Li2CdSnTeSe3 (Cm)

This crystal was built from Cu2CdSnTe4 (I-42m) by replacing Cu by Li, then replacing 75% of the Te by Se in an ordered pattern.

Our DFT code relaxed the cell in HSE06, with our DFT code's soft PAW datasets, plane waves to 420 eV, Gaussian smearing of 0.02 eV, and energies, forces and stresses corrected to twice the k-points along each axis by r2SCAN's change. A copy was also relaxed with r2SCAN (our DFT code) and the machine-learned potential MACE-MPA-0.

Computing times, on virtual CPUs of a shared AMD EPYC server
Method | k-points | One run
HSE06 (our DFT code) | 3×3×3 | 1.7 min on 1 CPU
r2SCAN (our DFT code) | 5×5×5 | 1.9 min on 1 CPU
mBJ (VASP) | 5×5×5 | not given
TASK (GPAW) | 5×5×5 | not given
HISS (our DFT code) | 3×3×3 | 1.7 min on 1 CPU
MACE-MPA-0 | n/a | under 1 s on 1 CPU
One run is the wall time to compute the 8-atom cell from scratch, at fixed geometry with those k-points, plus any analysis of its bands, orbitals and charges, which differs between methods. Semilocal runs correct the energies, forces and stresses of HSE06 (our DFT code) and HISS (our DFT code) for a coarse k-mesh, and a single run's time leaves them out.

Spin-orbit coupling is left out of the properties listed below, though the crystal holds Te. The HSE06 k-mesh is coarse, which can put its gap about 0.05 eV off.

Band gap (eV): HSE06 gives 1.85, r2SCAN gives 1.37
Formation energy (eV/atom): HSE06 gives −0.847, r2SCAN gives −0.861, MACE-MPA-0 gives −0.744
Volume per atom (Å³): HSE06 gives 27.71, r2SCAN gives 27.70, MACE-MPA-0 gives 28.58
Bulk modulus (GPa): MACE-MPA-0 gives 26
Harmonic-mean electron mass (m_e): r2SCAN gives 0.190
Shear modulus (GPa): MACE-MPA-0 gives 13

In HSE06 the gap is direct. PBEsol in our DFT code disagrees on the band gap, giving 0.88 eV.

At 0 K, HSE06 finds no imaginary vibration at the zone centre. Its HSE06 energy of mixing from Li2CdSnTe4 and Li2CdSnSe4 in the I-42m structure is +6 meV/atom.

data_Li2CdSnTeSe3
_symmetry_space_group_name_H-M 'Cm'
_symmetry_Int_Tables_number 8
_cell_length_a 8.617
_cell_length_b 8.467
_cell_length_c 7.412
_cell_angle_alpha 90
_cell_angle_beta 124.94
_cell_angle_gamma 90
loop_
_atom_site_label
_atom_site_fract_x
_atom_site_fract_y
_atom_site_fract_z
Li1 0.491 0.2301 0.4854
Cd1 0.9997 0 0.0114
Sn1 0.51 0 0.006
Se1 0.622 0 0.7551
Se2 0.1315 0.2614 0.2632
Te1 0.1232 0 0.7304